Relaxed structures: CdZnSSe

Shear strain was applied to CdZnSSe between [0001] and [11-20]. The strain is the decrease of the right angle between them, in hundredths of a radian. Indices refer to the conventional cell of the ordered crystal (P3m1). Only the atoms relaxed in the strained cells.

CdZnSSe (P3m1), +1.12% shear strain between [0001] and [11-20], relaxed in PBE (VASP):
4
Lattice="0.0115 2.046 -3.5437 0.0115 2.046 3.5437 6.8352 0.0383 0" pbc="T T T"
Se 2.409 0.017 0
Zn 6.791 4.128 0
Cd 3.55 2.059 1.181
S 6.106 2.084 1.181

CdZnSSe (P3m1), +2.25% shear strain between [0001] and [11-20], relaxed in PBE (VASP):
4
Lattice="0.023 2.046 -3.5437 0.023 2.046 3.5437 6.8352 0.0769 0" pbc="T T T"
Se 2.409 0.035 -0.001
Zn 6.814 4.165 0
Cd 3.561 2.073 1.181
S 6.118 2.122 1.182

CdZnSSe (P3m1), +3.38% shear strain between [0001] and [11-20], relaxed in PBE (VASP):
4
Lattice="0.0346 2.046 -3.5437 0.0346 2.046 3.5437 6.8352 0.1155 0" pbc="T T T"
Se 2.409 0.053 -0.001
Zn 6.837 4.202 0.001
Cd 3.573 2.086 1.18
S 6.129 2.161 1.183
